Relaxed structures: AgAl2Te4

In AgAl2Te4, every Te atom was replaced by S or Se. Each began in the structure of AgAl2Te4, and the atoms and the lattice relaxed within its symmetry.

AgAl2Te4 (P-42m), relaxed in PBEsol (our DFT code):
{"group": "P-42m", "cell": {"a": 5.701, "c": 6.574}, "sites": [["Ag", "1a", 0, 0, 0], ["Al", "2f", 0, 0.5, 0.5], ["Te", "4n", 0.2738, 0.2738, 0.2455]]}

AgAl2Te4 (P-42m), relaxed in AM05 (VASP):
{"group": "P-42m", "cell": {"a": 5.728, "c": 6.658}, "sites": [["Ag", "1a", 0, 0, 0], ["Al", "2f", 0, 0.5, 0.5], ["Te", "4n", 0.271, 0.271, 0.249]]}

AgAl2Te4 (P-42m), relaxed in rMS-RPBEl (VASP):
{"group": "P-42m", "cell": {"a": 5.797, "c": 6.768}, "sites": [["Ag", "1a", 0, 0, 0], ["Al", "2f", 0, 0.5, 0.5], ["Te", "4n", 0.2674, 0.2674, 0.2535]]}

AgAl2Te4 (P-42m), relaxed in r2SCAN+D4 (our DFT code):
{"group": "P-42m", "cell": {"a": 5.743, "c": 6.662}, "sites": [["Ag", "1a", 0, 0, 0], ["Al", "2f", 0, 0.5, 0.5], ["Te", "4n", 0.2706, 0.2706, 0.2515]]}

AgAl2Te4 (P-42m), relaxed in HSE06 (our DFT code):
{"group": "P-42m", "cell": {"a": 5.741, "c": 6.789}, "sites": [["Ag", "1a", 0, 0, 0], ["Al", "2f", 0, 0.5, 0.5], ["Te", "4n", 0.2696, 0.2696, 0.2563]]}

AgAl2Te4 (P-42m), relaxed in LDA (CP2K):
{"group": "P-42m", "cell": {"a": 5.681, "c": 6.511}, "sites": [["Ag", "1a", 0, 0, 0], ["Al", "2f", 0, 0.5, 0.5], ["Te", "4n", 0.2743, 0.2743, 0.2458]]}

AgAl2S4 (P-42m), relaxed in PBEsol (our DFT code):
{"group": "P-42m", "cell": {"a": 5.01, "c": 5.931}, "sites": [["Ag", "1a", 0, 0, 0], ["Al", "2f", 0, 0.5, 0.5], ["S", "4n", 0.2697, 0.2697, 0.2634]]}

AgAl2S4 (P-42m), relaxed in AM05 (VASP):
{"group": "P-42m", "cell": {"a": 5.028, "c": 5.985}, "sites": [["Ag", "1a", 0, 0, 0], ["Al", "2f", 0, 0.5, 0.5], ["S", "4n", 0.2671, 0.2671, 0.2664]]}

AgAl2S4 (P-42m), relaxed in rMS-RPBEl (VASP):
{"group": "P-42m", "cell": {"a": 5.107, "c": 6.116}, "sites": [["Ag", "1a", 0, 0, 0], ["Al", "2f", 0, 0.5, 0.5], ["S", "4n", 0.2632, 0.2632, 0.2736]]}

AgAl2S4 (P-42m), relaxed in r2SCAN+D4 (our DFT code):
{"group": "P-42m", "cell": {"a": 5.035, "c": 5.983}, "sites": [["Ag", "1a", 0, 0, 0], ["Al", "2f", 0, 0.5, 0.5], ["S", "4n", 0.2676, 0.2676, 0.2687]]}

AgAl2S4 (P-42m), relaxed in HSE06 (our DFT code):
{"group": "P-42m", "cell": {"a": 5.034, "c": 6.129}, "sites": [["Ag", "1a", 0, 0, 0], ["Al", "2f", 0, 0.5, 0.5], ["S", "4n", 0.2658, 0.2658, 0.2734]]}

AgAl2S4 (P-42m), relaxed in LDA (CP2K):
{"group": "P-42m", "cell": {"a": 4.966, "c": 5.819}, "sites": [["Ag", "1a", 0, 0, 0], ["Al", "2f", 0, 0.5, 0.5], ["S", "4n", 0.2726, 0.2726, 0.261]]}

AgAl2Se4 (P-42m), relaxed in PBEsol (our DFT code):
{"group": "P-42m", "cell": {"a": 5.249, "c": 6.215}, "sites": [["Ag", "1a", 0, 0, 0], ["Al", "2f", 0, 0.5, 0.5], ["Se", "4n", 0.2738, 0.2738, 0.2561]]}

AgAl2Se4 (P-42m), relaxed in AM05 (VASP):
{"group": "P-42m", "cell": {"a": 5.272, "c": 6.29}, "sites": [["Ag", "1a", 0, 0, 0], ["Al", "2f", 0, 0.5, 0.5], ["Se", "4n", 0.2709, 0.2709, 0.2595]]}

AgAl2Se4 (P-42m), relaxed in rMS-RPBEl (VASP):
{"group": "P-42m", "cell": {"a": 5.346, "c": 6.421}, "sites": [["Ag", "1a", 0, 0, 0], ["Al", "2f", 0, 0.5, 0.5], ["Se", "4n", 0.2667, 0.2667, 0.266]]}

AgAl2Se4 (P-42m), relaxed in r2SCAN+D4 (our DFT code):
{"group": "P-42m", "cell": {"a": 5.28, "c": 6.271}, "sites": [["Ag", "1a", 0, 0, 0], ["Al", "2f", 0, 0.5, 0.5], ["Se", "4n", 0.271, 0.271, 0.2618]]}

AgAl2Se4 (P-42m), relaxed in HSE06 (our DFT code):
{"group": "P-42m", "cell": {"a": 5.278, "c": 6.425}, "sites": [["Ag", "1a", 0, 0, 0], ["Al", "2f", 0, 0.5, 0.5], ["Se", "4n", 0.2694, 0.2694, 0.2666]]}

AgAl2Se4 (P-42m), relaxed in LDA (CP2K):
{"group": "P-42m", "cell": {"a": 5.22, "c": 6.117}, "sites": [["Ag", "1a", 0, 0, 0], ["Al", "2f", 0, 0.5, 0.5], ["Se", "4n", 0.2755, 0.2755, 0.2544]]}

AgAl2Se4 (P-42m), held on the lattice of AgAl2Te4, relaxed in r2SCAN (our DFT code):
{"group": "P-42m", "cell": {"a": 5.772, "c": 6.716}, "sites": [["Ag", "1a", 0, 0, 0], ["Al", "2f", 0, 0.5, 0.5], ["Se", "4n", 0.2517, 0.2517, 0.2879]]}

AgAl2Se4 (P-42m), held on the lattice of AgAl2Te4, relaxed in PBEsol (our DFT code):
{"group": "P-42m", "cell": {"a": 5.701, "c": 6.574}, "sites": [["Ag", "1a", 0, 0, 0], ["Al", "2f", 0, 0.5, 0.5], ["Se", "4n", 0.2532, 0.2532, 0.279]]}

AgAl2Se4 (P-42m), held on the lattice of AgAl2Te4, relaxed in AM05 (VASP):
{"group": "P-42m", "cell": {"a": 5.727, "c": 6.657}, "sites": [["Ag", "1a", 0, 0, 0], ["Al", "2f", 0, 0.5, 0.5], ["Se", "4n", 0.2514, 0.2514, 0.2826]]}

AgAl2Se4 (P-42m), held on the lattice of AgAl2Te4, relaxed in rMS-RPBEl (VASP):
{"group": "P-42m", "cell": {"a": 5.797, "c": 6.769}, "sites": [["Ag", "1a", 0, 0, 0], ["Al", "2f", 0, 0.5, 0.5], ["Se", "4n", 0.2513, 0.2513, 0.2881]]}

AgAl2Se4 (P-42m), held on the lattice of AgAl2Te4, relaxed in r2SCAN+D4 (our DFT code):
{"group": "P-42m", "cell": {"a": 5.743, "c": 6.662}, "sites": [["Ag", "1a", 0, 0, 0], ["Al", "2f", 0, 0.5, 0.5], ["Se", "4n", 0.2531, 0.2531, 0.2853]]}

AgAl2Se4 (P-42m), held on the lattice of AgAl2Te4, relaxed in HSE06 (our DFT code):
{"group": "P-42m", "cell": {"a": 5.741, "c": 6.789}, "sites": [["Ag", "1a", 0, 0, 0], ["Al", "2f", 0, 0.5, 0.5], ["Se", "4n", 0.2525, 0.2525, 0.2901]]}

AgAl2Se4 (P-42m), held on the lattice of AgAl2Te4, relaxed in LDA (CP2K):
{"group": "P-42m", "cell": {"a": 5.681, "c": 6.511}, "sites": [["Ag", "1a", 0, 0, 0], ["Al", "2f", 0, 0.5, 0.5], ["Se", "4n", 0.2539, 0.2539, 0.2776]]}
